Crystal record: Hf3CN2 (Cmcm)

This crystal was derived from Hf3CN2 (I4/mmm; itself made from HfN by substitution) by rearranging the C and N atoms into a pattern of space group Cmcm.

We optimised the atoms and lattice with plane-wave r2SCAN in our DFT code, keeping the symmetry. For comparison we relaxed it with PBE (Quantum ESPRESSO) and the machine-learned potential PET-OMat-S.

Computing times, on virtual CPUs of a shared Intel Xeon (Granite Rapids) server
Method | k-points | One run
r2SCAN (our DFT code) | 7×7×7 | 3.3 min on 2 CPUs
r2SCAN (VASP) | 7×7×7 | not given
PBE (Quantum ESPRESSO) | 7×7×7 | not given
r2SCAN+rVV10 (VASP) | 7×7×7 | not given
PET-OMat-S | n/a | under 1 s on 1 CPU
One run is the wall time to compute the 12-atom cell from scratch, at fixed geometry with those k-points, plus any analysis of its bands, orbitals and charges, which differs between methods.

The density of states is a broadened average over interpolated bands, and can be 20% or more from the value at the Fermi level itself. The formation energy's elemental references include diamond-cubic C.

data_Hf3CN2
_symmetry_space_group_name_H-M 'Cmcm'
_symmetry_Int_Tables_number 63
_cell_length_a 4.561
_cell_length_b 13.725
_cell_length_c 4.559
_cell_angle_alpha 90
_cell_angle_beta 90
_cell_angle_gamma 90
loop_
_atom_site_label
_atom_site_fract_x
_atom_site_fract_y
_atom_site_fract_z
C1 0 0.0851 0.25
N1 0 0.4153 0.25
N2 0 0.7491 0.25
Hf1 0 0.2477 0.25
Hf2 0 0.0814 0.75
Hf3 0 0.5826 0.25

At 0 K, PET-OMat-S finds no imaginary vibration in a supercell of 48 atoms.

Formation energy (eV/atom): r2SCAN gives −1.700, PBE gives −1.543, PET-OMat-S gives −1.590
Volume per atom (Å³): r2SCAN gives 11.89, PBE gives 12.01, PET-OMat-S gives 11.96
Bulk modulus (GPa): PET-OMat-S gives 249
Density of states within 0.4 eV of E_F (states/eV per atom): r2SCAN gives 0.23, PBE gives 0.24

It has no band gap in r2SCAN, and the states at the Fermi level are mainly Hf d.